Relaxed structures: NaTl

Films of NaTl with (110) faces were cut to different thicknesses. Each has the bulk's composition, and bare surfaces. The in-plane lattice was held at the bulk's, and all atoms relaxed.

NaTl (Pm-3m), relaxed in PBE (GPAW):
{"group": "Pm-3m", "cell": {"a": 3.847}, "sites": [["Na", "1a", 0, 0, 0], ["Tl", "1b", 0.5, 0.5, 0.5]]}

The (110) surface of NaTl (Pm-3m), 8.1 Å film, relaxed in PBE (GPAW):
6
Lattice="3.8466 0 0 0 5.44 0 0 0 18.4308" pbc="T T F"
Na 0 2.72 6.35
Tl 1.923 0 6.625
Na 0 0 9.215
Tl 1.923 2.72 9.215
Tl 1.923 0 11.806
Na 0 2.72 12.081

The (110) surface of NaTl (Pm-3m), 10.9 Å film, relaxed in PBE (GPAW):
8
Lattice="3.8466 0 0 0 5.44 0 0 0 21.1463" pbc="T T F"
Na 0 2.72 5.959
Tl 1.923 0 6.713
Tl 1.923 2.72 8.689
Na 0 0 9.495
Na 0 2.72 11.651
Tl 1.923 0 12.457
Tl 1.923 2.72 14.434
Na 0 0 15.187

The (110) surface of NaTl (Pm-3m), 13.6 Å film, relaxed in PBE (GPAW):
10
Lattice="3.8466 0 0 0 5.44 0 0 0 23.8617" pbc="T T F"
Na 0 2.72 6.215
Tl 1.923 0 6.696
Tl 1.923 2.72 8.992
Na 0 0 9.325
Tl 1.923 0 11.931
Na 0 2.72 11.931
Na 0 0 14.537
Tl 1.923 2.72 14.87
Tl 1.923 0 17.166
Na 0 2.72 17.647

The (110) surface of NaTl (Pm-3m), 16.3 Å film, relaxed in PBE (GPAW):
12
Lattice="3.8466 0 0 0 5.44 0 0 0 26.5771" pbc="T T F"
Na 0 2.72 5.846
Tl 1.923 0 6.635
Tl 1.923 2.72 8.572
Na 0 0 9.397
Na 0 2.72 11.552
Tl 1.923 0 12.272
Tl 1.923 2.72 14.305
Na 0 0 15.026
Na 0 2.72 17.18
Tl 1.923 0 18.005
Tl 1.923 2.72 19.943
Na 0 0 20.731
